Relaxed structures: PtSe2

A uniaxial stress strained PtSe2 along [1-100]. Positive strain is tensile. The atoms and the rest of the lattice relaxed, so that the only stress is the imposed one.

PtSe2 (P-3m1), -1% uniaxial strain along [1-100], relaxed in PBE+D3(BJ) (VASP):
{"group": "C2/m", "cell": {"a": 6.47, "b": 3.785, "c": 4.829, "beta": 90.41}, "sites": [["Pt", "2a", 0, 0, 0], ["Se", "4i", 0.1668, 0.5, 0.2665]]}

PtSe2 (P-3m1), -2% uniaxial strain along [1-100], relaxed in PBE+D3(BJ) (VASP):
{"group": "C2/m", "cell": {"a": 6.405, "b": 3.797, "c": 4.855, "beta": 90.85}, "sites": [["Pt", "2a", 0, 0, 0], ["Se", "4i", 0.1668, 0.5, 0.2666]]}

PtSe2 (P-3m1), -3% uniaxial strain along [1-100], relaxed in PBE+D3(BJ) (VASP):
{"group": "C2/m", "cell": {"a": 6.34, "b": 3.809, "c": 4.883, "beta": 91.32}, "sites": [["Pt", "2a", 0, 0, 0], ["Se", "4i", 0.167, 0.5, 0.2666]]}

PtSe2 (P-3m1), -3% uniaxial strain along [1-100], other dimensions held, relaxed in PBE+D3(BJ) (VASP):
{"group": "C2/m", "cell": {"a": 6.34, "b": 3.773, "c": 4.805, "beta": 90.0}, "sites": [["Pt", "2a", 0, 0, 0], ["Se", "4i", 0.164, 0.5, 0.2712]]}
